Relaxed structures: Ga4SnSb2Te

The Sn and Te atoms of Ga4SnSb2Te were arranged in different patterns on the sites that they share. All patterns used one cell of 24 atoms with 6 of these sites, and the atoms and the lattice relaxed.

Ga4SnSb2Te (Fmm2), I-42m order, relaxed in r2SCAN:
{"group": "Fmm2", "cell": {"a": 8.711, "b": 8.716, "c": 12.386}, "sites": [["Ga", "8c", 0, 0.2404, 0.8734], ["Ga", "8d", 0.2405, 0, 0.1267], ["Sb", "8b", 0.25, 0.25, 0.2499], ["Sn", "4a", 0, 0, 0], ["Te", "4a", 0, 0, 0.4999]]}

Ga4SnSb2Te (Fmm2), I-42m order, relaxed in PBEsol:
{"group": "Fmm2", "cell": {"a": 8.678, "b": 8.685, "c": 12.336}, "sites": [["Ga", "8c", 0, 0.2412, 0.8736], ["Ga", "8d", 0.2413, 0, 0.1265], ["Sb", "8b", 0.25, 0.25, 0.2499], ["Sn", "4a", 0, 0, 0], ["Te", "4a", 0, 0, 0.4999]]}

Ga4SnSb2Te (Cm), relaxed in PBEsol:
{"group": "Cm", "cell": {"a": 12.322, "b": 8.718, "c": 14.421, "beta": 115.25}, "sites": [["Ga", "2a", 0.127, 0.5, 0.5042], ["Ga", "2a", 0.1398, 0, 0.5058], ["Ga", "2a", 0.2989, 0.5, 0.8413], ["Ga", "2a", 0.3068, 0, 0.8394], ["Ga", "2a", 0.4575, 0.5, 0.1507], ["Ga", "2a", 0.4618, 0, 0.1587], ["Ga", "4b", 0.1293, 0.2525, 0.9977], ["Ga", "4b", 0.3074, 0.2472, 0.3315], ["Ga", "4b", 0.4691, 0.2359, 0.6712], ["Sb", "4b", 0.0082, 0.2442, 0.5021], ["Sb", "4b", 0.177, 0.2447, 0.8342], ["Sb", "4b", 0.3405, 0.25, 0.1636], ["Sn", "2a", 0.0134, 0.5, 0.0008], ["Sn", "2a", 0.0144, 0, 0.9948], ["Sn", "2a", 0.3392, 0, 0.6713], ["Te", "2a", 0.1694, 0, 0.329], ["Te", "2a", 0.175, 0.5, 0.3369], ["Te", "2a", 0.3432, 0.5, 0.6667]]}
